Relaxed structures: Nb2Mn3Ge

One point defect at a time was put into Nb2Mn3Ge: Mn vacancy; Ge vacancy; Ge-on-Nb antisite. The perfect cell has 24 atoms. Its lattice was held, and the atoms relaxed.

A neutral Mn vacancy in Nb2Mn3Ge (R-3m), 24-atom cell, spin-polarized, relaxed in r2SCAN:
{"group": "C2/m", "cell": {"a": 9.872, "b": 9.869, "c": 6.979, "beta": 90.02}, "sites": [["Ge", "4h", 0, 0.2482, 0.5], ["Ge", "4i", 0.2438, 0.5, 0.9942], ["Mn", "2a", 0, 0, 0], ["Mn", "4f", 0.25, 0.25, 0.5], ["Mn", "8j", 0.1167, 0.3734, 0.2387], ["Mn", "8j", 0.1251, 0.1237, 0.2492], ["Nb", "4i", 0.1259, 0, 0.6229], ["Nb", "4i", 0.1289, 0.5, 0.6142], ["Nb", "8j", 0.1261, 0.2425, 0.8706]]}

A neutral Mn vacancy in Nb2Mn3Ge (R-3m), 24-atom cell, spin-polarized, relaxed in PBEsol:
{"group": "C2/m", "cell": {"a": 9.725, "b": 9.629, "c": 6.843, "beta": 90.8}, "sites": [["Ge", "4h", 0, 0.2495, 0.5], ["Ge", "4i", 0.2387, 0.5, 0.9947], ["Mn", "2a", 0, 0, 0], ["Mn", "4f", 0.25, 0.25, 0.5], ["Mn", "8j", 0.1197, 0.3775, 0.2459], ["Mn", "8j", 0.125, 0.1243, 0.249], ["Nb", "4i", 0.126, 0.5, 0.6203], ["Nb", "4i", 0.1289, 0, 0.6214], ["Nb", "8j", 0.1226, 0.2437, 0.876]]}

A neutral Ge vacancy in Nb2Mn3Ge (R-3m), 24-atom cell, spin-polarized, relaxed in r2SCAN:
{"group": "R-3m", "cell": {"a": 9.869, "c": 12.092}, "sites": [["Ge", "9e", 0, 0.5, 0], ["Mn", "18g", 0, 0.2484, 0.5], ["Mn", "18h", 0.0836, 0.1672, 0.1511], ["Nb", "6c", 0, 0, 0.3747], ["Nb", "18h", 0.0062, 0.5031, 0.3766]]}

A neutral Ge vacancy in Nb2Mn3Ge (R-3m), 24-atom cell, spin-polarized, relaxed in PBEsol:
{"group": "R-3m", "cell": {"a": 9.629, "c": 11.969}, "sites": [["Ge", "9e", 0, 0.5, 0], ["Mn", "18g", 0, 0.2516, 0.5], ["Mn", "18h", 0.0786, 0.1572, 0.1625], ["Nb", "6c", 0, 0, 0.3773], ["Nb", "18h", 0.0042, 0.5021, 0.623]]}

A neutral Ge-on-Nb antisite in Nb2Mn3Ge (R-3m), 24-atom cell, spin-polarized, relaxed in r2SCAN:
{"group": "R3m", "cell": {"a": 9.869, "c": 12.092}, "sites": [["Ge", "3a", 0, 0, 0.6203], ["Ge", "3a", 0, 0, 0.9954], ["Ge", "9b", 0.0207, 0.5103, 0.0029], ["Mn", "9b", 0.0831, 0.1661, 0.1629], ["Mn", "9b", 0.1646, 0.0823, 0.8247], ["Mn", "18c", 0.0814, 0.4144, 0.1728], ["Nb", "3a", 0, 0, 0.384], ["Nb", "9b", 0.0017, 0.5009, 0.3735], ["Nb", "9b", 0.167, 0.334, 0.9571]]}

A neutral Ge-on-Nb antisite in Nb2Mn3Ge (R-3m), 24-atom cell, spin-polarized, relaxed in PBEsol:
{"group": "R3m", "cell": {"a": 9.629, "c": 11.969}, "sites": [["Ge", "3a", 0, 0, 0.616], ["Ge", "3a", 0, 0, 0.9983], ["Ge", "9b", 0.0118, 0.5059, 0.0023], ["Mn", "9b", 0.0827, 0.1655, 0.1654], ["Mn", "9b", 0.1621, 0.0811, 0.8286], ["Mn", "18c", 0.0851, 0.4177, 0.1705], ["Nb", "3a", 0, 0, 0.3802], ["Nb", "9b", 0.0033, 0.5016, 0.3762], ["Nb", "9b", 0.1672, 0.3343, 0.955]]}
